Ga4NAs2Sb (I-4)

The starting structure is that of GaAs (F-43m), with 1/4 of the As replaced by N and 1/4 of the As replaced by Sb in one ordered arrangement.

r2SCAN: meta-GGA DFT (our DFT code), gave the structure
HSE06: hybrid DFT (VASP), at the r2SCAN geometry
PBEsol: plane-wave DFT (our DFT code), relaxed for itself

Computing times, on virtual CPUs of a shared AMD EPYC server
Method | k-points | One run
r2SCAN (our DFT code) | 6×6×6 | 65 s on 1 CPU
r2SCAN (VASP) | 6×6×6 | not given
PBEsol (our DFT code) | 6×6×6 | 36 s on 1 CPU
LAK (VASP) | 6×6×6 | not given
TASK (VASP) | 6×6×6 | not given
M05-2X (VASP) | 3×3×3 | not given
HSE06 (VASP) | 3×3×3 | not given
One run is the wall time to compute the 8-atom cell from scratch, at fixed geometry with those k-points, plus any analysis of its bands, orbitals and charges, which differs between methods.

Spin-orbit coupling is left out of the properties listed below, though the crystal holds Sb.

The crystal is tetragonal (I-4). Its primitive cell in extended XYZ format, in Å:
8
Lattice="-2.7567 2.7567 5.4193 2.7567 -2.7567 5.4193 2.7567 2.7567 -5.4193" pbc="T T T"
N 0 2.757 2.71
Ga 1.22 1.66 3.879
Ga 1.537 1.096 -1.54
Ga 1.66 -1.22 6.959
Ga 1.096 3.976 1.54
As 2.757 0 2.71
As 0 0 0
Sb 0 0 5.419

Property | Method and value
Band gap (eV) | r2SCAN gives 0.02, HSE06 gives 0.40, PBEsol gives 0.00
Formation energy (eV/atom) | r2SCAN gives −0.251, PBEsol gives −0.163
Volume per atom (Å³) | r2SCAN gives 20.59, PBEsol gives 20.46
Bulk modulus (GPa) | PBEsol gives 79

The r2SCAN gap is so narrow that the bands may be crossed or inverted. Local-orbital rev-vdW-DF2 in the program CP2K has no result, as it failed a test of convergence.

At 0 K, r2SCAN finds no imaginary vibration at the zone centre.